Computed properties of SrNiAu2 (R3m)

This crystal was derived from SrNiCu2 (R3m) by replacing Cu by Au.

The geometry is from r2SCAN (our DFT code, 500 eV cutoff) under symmetry constraints. Single-point runs followed with RPA@r2SCAN (VASP). Values from the hybrid HSE06 (our DFT code) and PBEsol (our DFT code) follow a separate relaxation.

Computing times, on virtual CPUs of a shared AMD EPYC server
Method | k-points | One run
r2SCAN (our DFT code) | 11×11×11 | 97 s on 1 CPU
r2SCAN (VASP) | 11×11×11 | not given
PBEsol (our DFT code) | 11×11×11 | 53 s on 1 CPU
LAK (VASP) | 11×11×11 | not given
HSE06 (our DFT code) | 9×9×9 | 73 s on 8 CPUs
RPA@r2SCAN (VASP) | n/a | not given
One run is the wall time to compute the 4-atom cell from scratch, at fixed geometry with those k-points, plus any analysis of its bands, orbitals and charges, which differs between methods. The RPA's time for a cell covers about twenty starts of its program, on the primitive cell and several k-meshes, which count as one run.

The properties listed below are for a state with no moment on Ni. The RPA's numerical error is about 5 meV per atom in a crystal with a clear gap and 15 in one without, or at times three times that, so it doesn't resolve smaller differences. Its formation energies count from magnetic elements whose own energies can be 0.1 to 0.2 eV per atom off. The Fermi velocity is from interpolated bands, which at times puts it 10 to 20% too low. HSE06 tends to make a metal's bands too wide and its moments too large, so a GGA is often nearer to measurement. The density of states is a broadened average over interpolated bands, and can be 20% or more from the value at the Fermi level itself.

{"space_group": "R3m (No. 160, hexagonal axes)", "abc_angstrom": [4.458, 4.458, 15.603], "angles": [90, 90, 120], "sites": [["Ni", "3a", 0, 0, 0.817], ["Au", "3a", 0, 0, 0.4759], ["Au", "3a", 0, 0, 0.201], ["Sr", "3a", 0, 0, 0.0036]]}

At 0 K, r2SCAN finds no imaginary vibration at the zone centre.

Property | r2SCAN | HSE06 | PBEsol | RPA@r2SCAN
Formation energy (eV/atom) | −0.367 | −0.310 | −0.324 | −0.323
Volume per atom (Å³) | 22.38 | 22.62 | 21.82 | n/a
Bulk modulus (GPa) | n/a | n/a | 64 | n/a
Density of states at E_F (states/eV per atom) | 0.52 | 0.34 | 0.51 | n/a
Shear modulus (GPa) | n/a | n/a | 24 | n/a
Debye temperature from elasticity (K) | n/a | n/a | 182 | n/a
Highest phonon at Γ (cm⁻¹) | 198 | 193 | 204 | n/a
Mean Fermi velocity (10⁵ m/s) | 5.4 | 7.8 | 5.4 | n/a

It has no band gap in r2SCAN. It has none in HSE06 either.